Tetragonal CdMgHg2Te4 from first principles

This crystal was modelled from CdHg3Te4 (P-43m) by replacing 33.3% of the Hg by Zn in an ordered pattern, then replacing Zn by Mg.

How was it computed?
We optimised the atoms and lattice with plane-wave PBEsol in VASP, keeping the symmetry. We then ran r2SCAN (GPAW) on the result. For comparison we relaxed it with the machine-learned potential PET-OMAD-S.

Computing times, on virtual CPUs of a shared server
Method | k-points | One run
PBEsol (VASP) | 4×4×4 | not given
r2SCAN (GPAW) | 4×4×4 | 7.8 min on 8 CPUs
PET-OMAD-S | n/a | under 1 s on 1 CPU
One run is the wall time to compute the 8-atom cell from scratch, at fixed geometry with those k-points, plus any analysis of its bands, orbitals and charges, which differs between methods.

Spin-orbit coupling is left out of the properties listed below, though the crystal holds Hg and Te.

Where are the atoms?
The crystal is tetragonal (P-42m). Its primitive cell in extended XYZ format, in Å:
8
Lattice="6.4705 0 0 0 4.5974 4.5974 0 -4.5974 4.5974" pbc="T T T"
Cd 0 0 0
Te 1.599 0 2.312
Te 4.871 2.286 4.597
Te 1.599 0 6.883
Te 4.871 -2.286 4.597
Mg 0 0 4.597
Hg 3.235 -2.299 2.299
Hg 3.235 2.299 2.299

Mg has 4 Te at 2.79 Å; Cd has 4 Te at 2.81 Å; Hg has 4 Te at 2.82 Å.

What does the calculation predict?
Property | PBEsol | PET-OMAD-S | r2SCAN
Band gap (eV) | 0.27 | n/a | 0.83
Formation energy (eV/atom) | −0.362 | −0.359 | n/a
Volume per atom (Å³) | 34.19 | 34.19 | n/a
Bulk modulus (GPa) | 40 | 37 | n/a

The PBEsol gap is so narrow that the bands may be crossed or inverted.

What is known of its stability?
At 0 K, PBEsol finds no imaginary vibration at the zone centre, though PET-OMAD-S finds a vibration that is very soft or unstable.